Relaxed structures: Ti3Ir2NiGa3

In Ti3Ir2NiGa3, a fraction x of the Ga atoms was replaced by Si. Every composition used one cell of 9 atoms with 3 of these sites, and the atoms and the lattice relaxed.

Ti3Ir2NiGa3 (P-62m), relaxed in PBEsol (our DFT code):
{"group": "P-62m", "cell": {"a": 7.083, "c": 2.964}, "sites": [["Ga", "3g", 0, 0.7289, 0.5], ["Ir", "2d", "1/3", "2/3", 0.5], ["Ni", "1a", 0, 0, 0], ["Ti", "3f", 0, 0.3838, 0]]}

Ti3Ir2NiGa3 (P-62m), relaxed in r2SCAN+rVV10 (our DFT code):
{"group": "P-62m", "cell": {"a": 7.081, "c": 2.987}, "sites": [["Ga", "3g", 0, 0.7303, 0.5], ["Ir", "2d", "1/3", "2/3", 0.5], ["Ni", "1a", 0, 0, 0], ["Ti", "3f", 0, 0.3843, 0]]}

Ti3Ir2NiGa3 (P-62m), relaxed in HSE06 (our DFT code):
{"group": "P-62m", "cell": {"a": 7.09, "c": 2.991}, "sites": [["Ga", "3g", 0, 0.7319, 0.5], ["Ir", "2d", "1/3", "2/3", 0.5], ["Ni", "1a", 0, 0, 0], ["Ti", "3f", 0, 0.3875, 0]]}

Ti3Ir2NiGa3 (P-62m), relaxed in LDA (SIESTA):
{"group": "P-62m", "cell": {"a": 7.042, "c": 2.934}, "sites": [["Ga", "3g", 0, 0.7287, 0.5], ["Ir", "2d", "1/3", "2/3", 0.5], ["Ni", "1a", 0, 0, 0], ["Ti", "3f", 0, 0.3833, 0]]}

Ti3Ir2NiGa2Si (Amm2), relaxed in PBEsol (our DFT code):
{"group": "Amm2", "cell": {"a": 2.946, "b": 12.171, "c": 7.059}, "sites": [["Ga", "4e", 0.5, 0.1365, 0.1372], ["Ir", "4e", 0.5, 0.1632, 0.5051], ["Ni", "2a", 0, 0, 0.9846], ["Si", "2b", 0.5, 0, 0.7267], ["Ti", "2a", 0, 0, 0.3769], ["Ti", "4d", 0, 0.1902, 0.8136]]}

Ti3Ir2NiGa2Si (Amm2), relaxed in r2SCAN+rVV10 (our DFT code):
{"group": "Amm2", "cell": {"a": 2.966, "b": 12.172, "c": 7.063}, "sites": [["Ga", "4e", 0.5, 0.1359, 0.1367], ["Ir", "4e", 0.5, 0.1632, 0.5053], ["Ni", "2a", 0, 0, 0.9841], ["Si", "2b", 0.5, 0, 0.7279], ["Ti", "2a", 0, 0, 0.3771], ["Ti", "4d", 0, 0.1903, 0.8135]]}

Ti3Ir2NiGa2Si (Amm2), relaxed in HSE06 (our DFT code):
{"group": "Amm2", "cell": {"a": 2.964, "b": 12.181, "c": 7.072}, "sites": [["Ga", "4e", 0.5, 0.1353, 0.1363], ["Ir", "4e", 0.5, 0.1634, 0.5047], ["Ni", "2a", 0, 0, 0.9826], ["Si", "2b", 0.5, 0, 0.7285], ["Ti", "2a", 0, 0, 0.3826], ["Ti", "4d", 0, 0.1906, 0.8122]]}

Ti3Ir2NiGa2Si (Amm2), relaxed in LDA (SIESTA):
{"group": "Amm2", "cell": {"a": 2.92, "b": 12.099, "c": 7.019}, "sites": [["Ga", "4e", 0.5, 0.1366, 0.137], ["Ir", "4e", 0.5, 0.1628, 0.5053], ["Ni", "2a", 0, 0, 0.9845], ["Si", "2b", 0.5, 0, 0.7271], ["Ti", "2a", 0, 0, 0.3756], ["Ti", "4d", 0, 0.1905, 0.8141]]}

Ti3Ir2NiGaSi2 (Amm2), relaxed in PBEsol (our DFT code):
{"group": "Amm2", "cell": {"a": 2.906, "b": 12.247, "c": 6.999}, "sites": [["Ga", "2b", 0.5, 0, 0.7222], ["Ir", "4e", 0.5, 0.1693, 0.4947], ["Ni", "2a", 0, 0, 0.0136], ["Si", "4e", 0.5, 0.1398, 0.138], ["Ti", "2a", 0, 0, 0.3732], ["Ti", "4d", 0, 0.1838, 0.8128]]}

Ti3Ir2NiGaSi2 (Amm2), relaxed in r2SCAN+rVV10 (our DFT code):
{"group": "Amm2", "cell": {"a": 2.923, "b": 12.266, "c": 7.0}, "sites": [["Ga", "2b", 0.5, 0, 0.2765], ["Ir", "4e", 0.5, 0.1691, 0.5057], ["Ni", "2a", 0, 0, 0.9855], ["Si", "4e", 0.5, 0.1396, 0.8628], ["Ti", "2a", 0, 0, 0.6266], ["Ti", "4d", 0, 0.1838, 0.1872]]}

Ti3Ir2NiGaSi2 (Amm2), relaxed in LDA (SIESTA):
{"group": "Amm2", "cell": {"a": 2.882, "b": 12.179, "c": 6.959}, "sites": [["Ga", "2b", 0.5, 0, 0.2777], ["Ir", "4e", 0.5, 0.1696, 0.5054], ["Ni", "2a", 0, 0, 0.9862], ["Si", "4e", 0.5, 0.1395, 0.8621], ["Ti", "2a", 0, 0, 0.6261], ["Ti", "4d", 0, 0.1835, 0.1875]]}

Ti3Ir2NiSi3 (P-62m), relaxed in PBEsol (our DFT code):
{"group": "P-62m", "cell": {"a": 7.01, "c": 2.885}, "sites": [["Ir", "2d", "1/3", "2/3", 0.5], ["Ni", "1a", 0, 0, 0], ["Si", "3g", 0, 0.7179, 0.5], ["Ti", "3f", 0, 0.3643, 0]]}

Ti3Ir2NiSi3 (P-62m), relaxed in r2SCAN+rVV10 (our DFT code):
{"group": "P-62m", "cell": {"a": 7.017, "c": 2.899}, "sites": [["Ir", "2d", "1/3", "2/3", 0.5], ["Ni", "1a", 0, 0, 0], ["Si", "3g", 0, 0.7182, 0.5], ["Ti", "3f", 0, 0.3639, 0]]}

Ti3Ir2NiSi3 (P-62m), relaxed in HSE06 (our DFT code):
{"group": "P-62m", "cell": {"a": 7.028, "c": 2.881}, "sites": [["Ir", "2d", "1/3", "2/3", 0.5], ["Ni", "1a", 0, 0, 0], ["Si", "3g", 0, 0.7138, 0.5], ["Ti", "3f", 0, 0.3607, 0]]}

Ti3Ir2NiSi3 (P-62m), relaxed in LDA (SIESTA):
{"group": "P-62m", "cell": {"a": 6.973, "c": 2.862}, "sites": [["Ir", "2d", "1/3", "2/3", 0.5], ["Ni", "1a", 0, 0, 0], ["Si", "3g", 0, 0.7183, 0.5], ["Ti", "3f", 0, 0.3645, 0]]}
